Magnetic moments of Sr3Nb2VO9 (P-3m1)

The starting structure is that of Ba3CoNb2O9 (C2/m), with Co replaced by V, and Ba replaced by Sr.

Method
VASP relaxed the atoms and the lattice in PBE+U, with PBE PAW potentials (O, V_pv, Sr_sv, Nb_pv), a 520 eV cutoff, Gaussian smearing of 0.05 eV, U = 3.25 eV on V d and 5×5×3 k-points along the computed cell's own vectors. r2SCAN was run once at that geometry, with no U, from the same starting spins. The spins are collinear and spin–orbit coupling is left out, so no moment has an orbital part. An atom's moment is the part within a sphere round it, so the atoms' moments needn't add up to the cell's. In a test, such moments on V to Ni lay typically 0.2 to 0.4 μB from measured ordered moments.

Computing times, on virtual CPUs of a shared Intel Xeon server
Method | k-points | Work | Runs | Total CPU time
PBE+U (VASP) | 5×5×3 | 1 cell of 15 atoms, relaxed | 3 | 11 min
r2SCAN (VASP) | 5×5×3 | 1 cell of 15 atoms, fixed geometry | 1 | 11 min
A total includes any relaxation, mostly from another method's geometry, and further runs for band edges, spin states, other properties or references, whose cells and meshes can differ.

A machine-learned potential finds that the relaxed structure, once disturbed, distorts and gains about 9 meV per atom or more. The PBE+U formation energy is against the pure elements, each relaxed by the same method but with no U on V. It includes the fitted corrections of Wang et al. (2021) that the Materials Project uses: −0.687 eV for each O and −1.700 eV for each V. In a test on known compounds, such values lay typically 0.05 eV per atom from measured enthalpies, and over 0.18 in one case of ten. It doesn't show whether the crystal is stable against other compounds.

Results
Property | Method and value
Net spin moment of the 15-atom cell | PBE+U gives 3.00 μB, r2SCAN gives 2.98 μB
Formation energy | PBE+U gives −3.169 eV/atom
Volume | PBE+U gives 13.48 Å³ per atom

In PBE+U the state given has parallel spins, and a gap at the computed k-points. Its spins started with sizes of 3 μB on V and 0.6 μB on Nb. The crystal was relaxed from a start with parallel spins. No other order was tried, so the true one is left open. The relaxation kept the symmetry of the atoms and their starting spins. Any distortions of under 0.02 Å were then averaged out. The crystal started in the space group C2/m and ended in P-3m1.

Structure
The crystal is trigonal, P-3m1 (No. 164), with a = 5.749 Å, c = 7.064 Å. These and the sites are of the conventional cell, and the computed one has 15 atoms.

Element | Site | Position | Spin moment in PBE+U (μB) | Spin moment in r2SCAN (μB)
O | 3e | 0, 1/2, 0 | 0.00 | 0.00
O | 6i | 0.1688, 0.3376, 0.3284 | −0.01 | −0.01
V | 1b | 0, 0, 1/2 | 2.38 | 2.23
Sr | 1a | 0, 0, 0 | 0.00 | 0.00
Sr | 2d | 2/3, 1/3, 0.3331 | 0.00 | 0.00
Nb | 2d | 1/3, 2/3, 0.1781 | 0.18 | 0.24